Relaxed structures: Mg2AsPO7

One point defect at a time was put into Mg2AsPO7: O vacancy (site 2 of 5); O vacancy (site 5 of 5). The perfect cell has 55 atoms. Its lattice was held, and the atoms relaxed.

Mg2AsPO7 (Cm), relaxed in HSE06:
{"group": "Cm", "cell": {"a": 6.48, "b": 8.414, "c": 4.667, "beta": 103.73}, "sites": [["As", "2a", 0.2668, 0, 0.6001], ["Mg", "4b", 0.0028, 0.1892, 0.9971], ["O", "2a", 0.0206, 0.5, 0.5436], ["O", "2a", 0.1174, 0, 0.2578], ["O", "2a", 0.4005, 0.5, 0.6935], ["O", "4b", 0.2197, 0.3505, 0.2272], ["O", "4b", 0.2643, 0.166, 0.793], ["P", "2a", 0.2208, 0.5, 0.4107]]}

Mg2AsPO7 (Cm), relaxed in PBEsol:
{"group": "Cm", "cell": {"a": 6.38, "b": 8.453, "c": 4.673, "beta": 102.56}, "sites": [["As", "2a", 0.2562, 0, 0.6004], ["Mg", "4b", 0.4995, 0.3092, 0.0006], ["O", "2a", 0.0256, 0.5, 0.561], ["O", "2a", 0.1236, 0, 0.2487], ["O", "2a", 0.4093, 0.5, 0.6885], ["O", "4b", 0.2227, 0.3501, 0.2256], ["O", "4b", 0.2593, 0.1696, 0.7894], ["P", "2a", 0.2222, 0.5, 0.4108]]}

Mg2AsPO7 (Cm), relaxed in r2SCAN:
{"group": "Cm", "cell": {"a": 6.471, "b": 8.403, "c": 4.657, "beta": 103.43}, "sites": [["As", "2a", 0.2655, 0, 0.5995], ["Mg", "4b", 0.0014, 0.1895, 0.9982], ["O", "2a", 0.0218, 0.5, 0.5466], ["O", "2a", 0.1185, 0, 0.2553], ["O", "2a", 0.4012, 0.5, 0.6945], ["O", "4b", 0.2215, 0.35, 0.2267], ["O", "4b", 0.2626, 0.1672, 0.7917], ["P", "2a", 0.2218, 0.5, 0.4113]]}

A neutral O vacancy (site 2 of 5) in Mg2AsPO7 (Cm), 55-atom cell, relaxed in HSE06:
54
Lattice="0 8.4144 0 7.556 0 -4.5862 -1.0881 -4.2072 -9.0596" pbc="T T T"
As 4.329 4.207 -11.761
O 5.865 0 -11.284
P 4.357 0 -10.89
O 5.056 4.207 -10.26
O 1.62 0 -10.242
O 0.903 -2.942 -10.117
O 4.091 -1.263 -10.072
O 4.091 1.263 -10.072
O 0.903 2.942 -10.117
Mg 2.056 -1.569 -9.067
Mg 2.056 1.569 -9.067
Mg 5.106 2.621 -8.914
Mg 5.106 5.793 -8.914
O 6.678 -1.415 -8.255
O 6.678 1.415 -8.255
O 0.137 -1.367 -8.138
O 0.137 1.367 -8.138
O 3.222 2.858 -8.106
O 3.222 5.556 -8.106
O -0.392 4.207 -7.798
O 2.431 0 -7.678
O 5.678 4.207 -7.729
As 6.458 0 -7.388
As -0.043 0 -7.209
O 4.742 0 -7.167
As 2.767 4.207 -7.171
P 0.456 4.207 -6.528
P 6.528 4.207 -6.462
P 3.344 0 -6.44
O 7.033 0 -5.824
O 3.695 4.207 -5.75
O 0.669 0 -5.71
O 0.363 2.943 -5.732
O 0.363 5.471 -5.732
O 3.214 -1.249 -5.584
O 3.214 1.249 -5.584
O 6.331 2.949 -5.62
O 6.331 5.465 -5.62
Mg 4.335 2.647 -4.581
Mg 4.335 5.767 -4.581
Mg 1.147 -1.578 -4.542
Mg 1.147 1.578 -4.542
O 5.682 1.378 -3.598
O 2.42 2.798 -3.566
O 2.42 5.616 -3.566
O 5.682 7.037 -3.598
O 1.454 0 -3.187
O 4.708 4.207 -3.177
As 2.13 4.207 -2.734
O 0.422 4.207 -2.479
O 3.737 0 -2.328
P 2.237 0 -1.865
Mg 0.001 1.578 -0.035
Mg 0.001 6.837 -0.035

A neutral O vacancy (site 2 of 5) in Mg2AsPO7 (Cm), 55-atom cell, relaxed in PBEsol:
54
Lattice="0 8.4528 0 7.4024 0 -4.551 -1.1464 -4.2264 -9.1234" pbc="T T T"
As 4.201 4.226 -11.804
O 5.67 0 -11.433
P 4.202 0 -10.921
O 1.497 0 -10.261
O 4.875 4.226 -10.264
O 0.791 -2.951 -10.169
O 0.791 2.951 -10.169
O 3.952 -1.273 -10.089
O 3.952 1.273 -10.089
Mg 1.978 -1.589 -9.123
Mg 1.978 1.589 -9.123
Mg 4.996 2.63 -8.929
Mg 4.996 5.823 -8.929
O 0.113 -1.403 -8.177
O 6.535 -1.446 -8.228
O 0.113 1.403 -8.177
O 6.535 1.446 -8.228
O 3.117 2.861 -8.115
O 3.117 5.592 -8.115
O -0.485 4.226 -7.841
O 2.273 0 -7.683
O 5.517 4.226 -7.73
As 6.355 0 -7.368
As -0.013 0 -7.263
O 4.592 0 -7.237
As 2.663 4.226 -7.175
P 0.338 4.226 -6.541
P 6.38 4.226 -6.457
P 3.226 0 -6.448
O 6.828 0 -5.754
O 0.569 0 -5.691
O 0.228 2.951 -5.739
O 3.589 4.226 -5.734
O 0.228 5.501 -5.739
O 3.096 -1.26 -5.586
O 3.096 1.26 -5.586
O 6.182 2.96 -5.6
O 6.182 5.493 -5.6
Mg 1.089 -1.603 -4.561
Mg 1.089 1.603 -4.561
Mg 4.25 2.649 -4.588
Mg 4.25 5.804 -4.588
O 5.592 1.408 -3.562
O 2.385 2.781 -3.565
O 2.385 5.672 -3.565
O 5.592 7.045 -3.562
O 1.321 0 -3.172
O 4.537 4.226 -3.127
As 2.161 4.226 -2.739
O 0.416 4.226 -2.539
O 3.625 0 -2.425
P 2.16 0 -1.861
Mg 0.016 1.601 -0.039
Mg 0.016 6.852 -0.039

A neutral O vacancy (site 2 of 5) in Mg2AsPO7 (Cm), 55-atom cell, relaxed in r2SCAN:
54
Lattice="0 8.4027 0 7.5334 0 -4.5623 -1.1106 -4.2013 -9.0547" pbc="T T T"
As 4.304 4.201 -11.736
O 5.836 0 -11.202
P 4.314 0 -10.865
O 1.57 0 -10.223
O 5.039 4.201 -10.235
O 0.857 -2.933 -10.103
O 4.031 -1.267 -10.051
O 4.031 1.267 -10.051
O 0.857 2.933 -10.103
Mg 2.032 -1.569 -9.06
Mg 2.032 1.569 -9.06
Mg 5.082 2.613 -8.897
Mg 5.082 5.79 -8.897
O 6.662 -1.422 -8.233
O 6.662 1.422 -8.233
O 0.113 -1.372 -8.122
O 0.113 1.372 -8.122
O 3.197 2.849 -8.089
O 3.197 5.554 -8.089
O -0.425 4.201 -7.792
O 2.402 0 -7.674
O 5.638 4.201 -7.711
As 6.436 0 -7.368
As -0.055 0 -7.193
O 4.711 0 -7.186
As 2.74 4.201 -7.151
P 0.416 4.201 -6.513
P 3.319 0 -6.436
P 6.499 4.201 -6.45
O 6.991 0 -5.793
O 0.668 0 -5.696
O 0.32 2.934 -5.714
O 3.677 4.201 -5.73
O 0.32 5.468 -5.714
O 3.195 -1.252 -5.577
O 3.195 1.252 -5.577
O 6.308 2.941 -5.604
O 6.308 5.462 -5.604
Mg 4.328 2.641 -4.571
Mg 4.328 5.762 -4.571
Mg 1.145 -1.578 -4.536
Mg 1.145 1.578 -4.536
O 5.671 1.385 -3.577
O 2.426 2.785 -3.555
O 2.426 5.618 -3.555
O 5.671 7.018 -3.577
O 1.456 0 -3.187
O 4.715 4.201 -3.173
As 2.126 4.201 -2.731
O 0.408 4.201 -2.518
O 3.734 0 -2.289
P 2.225 0 -1.854
Mg 0.006 1.578 -0.04
Mg 0.006 6.825 -0.04

A neutral O vacancy (site 5 of 5) in Mg2AsPO7 (Cm), 55-atom cell, relaxed in HSE06:
54
Lattice="0 8.4144 0 7.556 0 -4.5862 -1.0881 -4.2072 -9.0596" pbc="T T T"
As 4.264 4.197 -11.858
O 5.856 -0.177 -11.356
P 4.361 -0.021 -10.882
O 1.598 0.058 -10.279
O 4.795 4.303 -10.286
O 1.249 -2.93 -10.123
O 4.17 1.261 -10.094
O 0.905 3.002 -10.091
O 4.116 -1.268 -10.007
Mg 5.664 5.829 -9.265
Mg 2.112 -1.47 -9.122
Mg -1.029 2.684 -9.09
Mg 2.131 1.672 -9.023
Mg 5.226 2.704 -9.046
O 6.866 -1.367 -8.24
O 0.206 -1.342 -8.123
O 0.181 1.426 -8.087
O 6.464 1.359 -8.126
O 3.409 2.939 -8.138
O 5.742 4.353 -7.777
O 2.558 -0.021 -7.734
O -0.695 4.244 -7.69
As 6.434 -0.072 -7.284
As 3.107 4.423 -7.307
As -0.038 0.042 -7.208
O 4.808 -0.624 -7.027
O 1.527 3.797 -6.623
P 3.415 -0.107 -6.458
P 6.608 4.216 -6.511
P 0.053 4.143 -6.347
O 3.895 4.337 -5.776
O 0.664 0.139 -5.704
O 7.051 0.084 -5.747
O 3.562 1.183 -5.733
O 6.717 5.492 -5.73
O 2.991 -1.276 -5.563
O 6.289 3.016 -5.617
O -0.077 5.477 -5.595
O -0.42 2.971 -5.478
Mg 4.337 2.695 -4.699
Mg 1.14 -1.495 -4.567
Mg 7.414 1.665 -4.5
Mg 4.182 5.82 -4.474
Mg 0.798 1.726 -4.384
O 2.443 2.797 -3.719
O 5.674 7.025 -3.691
O 5.574 1.429 -3.603
O 2.297 5.591 -3.591
O 1.373 0.142 -3.12
O 4.663 4.209 -3.139
As 2.127 4.149 -2.783
O 0.443 3.793 -2.588
O 3.66 8.132 -2.613
P 2.288 0.016 -1.895

A neutral O vacancy (site 5 of 5) in Mg2AsPO7 (Cm), 55-atom cell, relaxed in PBEsol:
54
Lattice="0 8.4528 0 7.4024 0 -4.551 -1.1464 -4.2264 -9.1234" pbc="T T T"
As 4.145 4.281 -11.874
O 5.704 -0.308 -11.254
P 4.187 -0.074 -10.887
O 1.454 0.063 -10.298
O 4.607 4.34 -10.263
O 0.829 3.007 -10.155
O 0.894 -2.921 -10.102
O 4.002 1.226 -10.107
O 3.883 -1.332 -10.014
Mg 5.482 5.876 -9.271
Mg 1.975 -1.49 -9.159
Mg 2.036 1.664 -9.073
Mg 5.091 2.679 -9.074
O 6.737 -1.433 -8.236
O 3.319 2.876 -8.156
O 0.179 -1.394 -8.124
O 0.061 1.411 -8.142
O 6.375 1.4 -8.12
O 2.396 0.003 -7.757
O 5.493 4.395 -7.77
O -0.775 4.235 -7.736
As 6.382 -0.07 -7.308
As 3.051 4.383 -7.328
O 4.682 -0.551 -7.182
As -0.047 0.016 -7.228
O 1.449 3.699 -6.672
P 3.317 -0.104 -6.503
P 6.388 4.306 -6.497
P -0.009 4.125 -6.389
O 3.775 4.26 -5.751
O 6.834 0.034 -5.692
O 0.65 0.128 -5.705
O 3.425 1.165 -5.703
O 6.245 3.03 -5.651
O 2.954 -1.336 -5.645
O -0.091 5.471 -5.634
O 6.282 5.559 -5.619
O -0.503 2.95 -5.515
Mg 4.26 2.655 -4.669
Mg 1.143 -1.564 -4.622
Mg 7.399 1.647 -4.553
Mg 4.253 5.814 -4.59
Mg 0.809 1.743 -4.475
O 2.34 2.82 -3.666
O 5.556 1.483 -3.591
O 2.406 5.691 -3.599
O 5.525 7.061 -3.581
O 1.237 0.127 -3.106
O 4.587 4.178 -3.117
As 2.135 4.25 -2.787
O 0.386 4.222 -2.69
O 3.543 0.027 -2.622
P 2.171 0.054 -1.864
Mg -0.001 6.902 -0.002

A neutral O vacancy (site 5 of 5) in Mg2AsPO7 (Cm), 55-atom cell, relaxed in r2SCAN:
54
Lattice="0 8.4027 0 7.5334 0 -4.5623 -1.1106 -4.2013 -9.0547" pbc="T T T"
Mg 6.346 -2.548 -13.564
As 4.23 4.218 -11.839
O 5.829 -0.181 -11.25
P 4.313 -0.02 -10.851
O 1.543 0.052 -10.26
O 4.744 4.305 -10.257
O 1.118 -2.905 -10.091
O 4.094 1.266 -10.066
O 0.886 2.999 -10.091
O 4.042 -1.275 -9.985
Mg 5.618 5.828 -9.246
Mg 2.071 -1.473 -9.093
Mg -1.048 2.675 -9.088
Mg 2.112 1.668 -9.021
Mg 5.181 2.7 -9.027
O 6.842 -1.38 -8.23
O 0.192 -1.336 -8.086
O 0.158 1.438 -8.074
O 6.402 1.352 -8.098
O 3.373 2.94 -8.119
O 5.712 4.346 -7.768
O 2.541 -0.009 -7.723
O -0.676 4.228 -7.702
As 6.398 -0.09 -7.265
As 3.063 4.419 -7.279
As -0.051 0.058 -7.179
O 4.777 -0.691 -7.025
O 1.515 3.741 -6.551
P 6.593 4.203 -6.512
P 3.404 -0.114 -6.449
P 0.033 4.121 -6.337
O 3.889 4.34 -5.763
O 7.003 0.066 -5.72
O 0.671 0.166 -5.682
O 3.609 1.176 -5.734
O 6.732 5.48 -5.732
O 6.285 3.006 -5.605
O -0.092 5.461 -5.592
O 2.96 -1.271 -5.542
O -0.476 2.95 -5.48
Mg 4.358 2.692 -4.69
Mg 1.128 -1.494 -4.566
Mg 4.17 5.821 -4.463
Mg 0.769 1.749 -4.359
O 2.469 2.774 -3.714
O 5.65 7.019 -3.663
O 5.608 1.455 -3.582
O 2.295 5.59 -3.576
O 1.334 0.149 -3.117
O 4.676 4.21 -3.138
As 2.129 4.132 -2.784
O 0.436 3.751 -2.647
O 3.63 8.217 -2.625
P 2.251 0.037 -1.89
